Relaxed structures: Ge4SnC3

In Ge4SnC3, every Sn atom was replaced by Si or Pb. Each began in the structure of Ge4SnC3, and the atoms and the lattice relaxed within its symmetry.

Ge4SiC3 (P3m1), unstable to distortion according to a learned potential, relaxed in PBE (VASP):
{"group": "P3m1", "cell": {"a": 3.119, "c": 14.083}, "sites": [["C", "1c", "2/3", "1/3", 0.046], ["C", "1c", "2/3", "1/3", 0.152], ["C", "1c", "2/3", "1/3", 0.771], ["Ge", "1a", 0, 0, 0.2163], ["Ge", "1a", 0, 0, 0.3973], ["Ge", "1a", 0, 0, 0.9847], ["Ge", "1c", "2/3", "1/3", 0.6225], ["Si", "1a", 0, 0, 0.8103]]}

Ge4PbC3 (P3m1), held on the lattice of Ge4SnC3, relaxed in PBE (VASP):
{"group": "P3m1", "cell": {"a": 3.513, "c": 12.105}, "sites": [["C", "1c", "2/3", "1/3", 0.0624], ["C", "1c", "2/3", "1/3", 0.1943], ["C", "1c", "2/3", "1/3", 0.7058], ["Ge", "1a", 0, 0, 0.0096], ["Ge", "1a", 0, 0, 0.2474], ["Ge", "1a", 0, 0, 0.4488], ["Ge", "1c", "2/3", "1/3", 0.5472], ["Pb", "1a", 0, 0, 0.7845]]}
